Relaxed structures: Mg2Si2PAs3

In Mg2Si2PAs3, one Mg atom in 8 was replaced by Na or In. All runs used one cell of 32 atoms, in which the atoms and the lattice relaxed.

Mg2Si2PAs3 (C2), relaxed in r2SCAN:
{"group": "C2", "cell": {"a": 12.014, "b": 5.888, "c": 5.851, "beta": 118.57}, "sites": [["As", "2a", 0, 0.7022, 0], ["As", "4c", 0.2499, 0.2397, 0.2852], ["Mg", "4c", 0.1212, 0.9988, 0.8647], ["P", "2b", 0, 0.2843, 0.5], ["Si", "4c", 0.123, 0.4868, 0.3784]]}

Na substituting for Mg in Mg2Si2PAs3 (C2), 1 in 8, spin-polarized, relaxed in r2SCAN:
32
Lattice="2.7882 5.9353 -5.1765 -2.8113 5.9512 5.1823 11.9528 -0.023 -0.0763" pbc="T T T"
Mg 12.95 5.856 -4.596
As 10.987 4.371 -3.715
As 5.027 7.346 -3.703
Si 9.192 5.84 -3.25
P 13.289 7.777 -2.934
P 7.383 4.638 -2.611
Si 11.542 2.817 -2.019
Si 5.56 5.829 -1.968
Si 11.54 8.878 -2.042
As 3.752 4.415 -1.491
As 9.802 7.357 -1.535
Na 1.533 5.963 -0.889
Mg 7.819 2.951 -0.727
Mg 7.82 8.897 -0.73
As 5.995 1.183 -0.016
As 11.739 3.998 0.025
As 5.972 7.143 -0.05
As 0.038 10.084 0.025
Mg 4.171 2.986 0.654
Mg 10.103 5.989 0.677
Mg 4.112 8.856 0.718
As 8.13 4.43 1.415
As 2.149 7.3 1.454
Si 6.341 5.866 1.89
Si 0.509 2.888 2.018
Si 0.476 8.827 2.003
P 4.568 4.651 2.571
P -1.372 7.653 2.636
Si 2.77 5.873 3.207
As 6.93 7.328 3.629
As 1.013 4.395 3.738
Mg -0.962 5.938 4.489

Na substituting for Mg in Mg2Si2PAs3 (C2), 1 in 8, spin-polarized, relaxed in PBEsol:
32
Lattice="2.7914 5.9566 -5.1924 -2.8185 5.9748 5.1985 11.8336 -0.0273 -0.1529" pbc="T T T"
Mg 12.858 5.85 -4.684
As 10.897 4.379 -3.778
As 5.01 7.369 -3.734
Si 9.115 5.856 -3.306
P 13.151 7.821 -3.083
P 7.321 4.649 -2.645
Si 11.444 2.829 -2.079
Si 11.438 8.903 -2.118
Si 5.513 5.848 -2
As 9.712 7.377 -1.597
As 3.696 4.448 -1.512
Na 1.459 6.02 -0.955
Mg 7.763 2.96 -0.763
Mg 7.747 8.93 -0.78
As 5.936 1.183 -0.056
As 5.91 7.171 -0.088
As 11.631 4.021 -0.049
As 0.052 10.103 0.03
Mg 4.134 3.006 0.627
Mg 10.008 6.013 0.622
Mg 4.058 8.88 0.715
As 8.039 4.45 1.369
As 2.102 7.299 1.428
Si 6.262 5.891 1.849
Si 0.5 2.897 2.016
Si 0.467 8.854 2.012
P 4.507 4.667 2.546
P -1.373 7.688 2.649
Si 2.72 5.885 3.193
As 6.839 7.35 3.589
As 0.979 4.4 3.747
Mg -0.986 5.964 4.488

In substituting for Mg in Mg2Si2PAs3 (C2), 1 in 8, relaxed in r2SCAN:
32
Lattice="2.816 5.9446 -5.1969 -2.7954 5.9018 5.1591 11.9587 0.0211 -0.0865" pbc="T T T"
Mg 12.931 5.932 -4.599
As 10.97 4.411 -3.788
As 4.999 7.357 -3.743
Si 9.195 5.872 -3.293
P 13.37 7.644 -2.747
P 7.389 4.669 -2.642
Si 11.556 2.916 -2.067
Si 11.555 8.827 -2.059
Si 5.59 5.879 -2.006
As 9.774 7.372 -1.573
As 3.842 4.367 -1.497
Mg 7.808 2.969 -0.768
Mg 7.815 8.897 -0.789
In 1.786 5.918 -0.733
As 5.983 1.203 -0.051
As 11.896 4.158 -0.072
As 6.013 7.126 -0.054
As 0.031 10.075 -0.032
Mg 10.103 5.962 0.601
Mg 4.208 8.905 0.624
Mg 4.158 2.941 0.686
As 8.187 4.38 1.403
As 2.25 7.384 1.472
Si 6.41 5.846 1.893
Si 0.415 8.806 1.914
Si 0.411 2.87 1.95
P 4.6 4.646 2.532
P -1.379 7.602 2.567
Si 2.785 5.822 3.17
As 6.991 7.354 3.614
As 0.995 4.378 3.66
Mg -0.971 5.902 4.442

In substituting for Mg in Mg2Si2PAs3 (C2), 1 in 8, relaxed in PBEsol:
32
Lattice="2.82 5.9614 -5.2078 -2.7992 5.9179 5.1694 11.855 0.0213 -0.152" pbc="T T T"
Mg 12.841 5.948 -4.662
As 10.889 4.42 -3.849
As 4.976 7.375 -3.772
Si 9.127 5.887 -3.342
P 13.268 7.656 -2.813
P 7.334 4.684 -2.68
Si 11.469 2.927 -2.13
Si 11.467 8.845 -2.118
Si 5.547 5.896 -2.034
As 9.69 7.395 -1.629
As 3.818 4.376 -1.506
Mg 7.737 2.982 -0.818
Mg 7.743 8.927 -0.842
In 1.774 5.932 -0.739
As 5.932 1.203 -0.088
As 11.782 4.176 -0.138
As 5.972 7.14 -0.085
As 0.031 10.102 -0.033
Mg 10.003 5.993 0.548
Mg 4.188 8.933 0.604
Mg 4.127 2.948 0.676
As 8.114 4.386 1.358
As 2.234 7.408 1.453
Si 0.396 2.877 1.945
Si 6.35 5.86 1.86
Si 0.404 8.83 1.91
P 4.549 4.663 2.504
P -1.379 7.626 2.575
Si 2.742 5.837 3.145
As 6.912 7.377 3.575
As 0.967 4.387 3.651
Mg -0.993 5.919 4.434
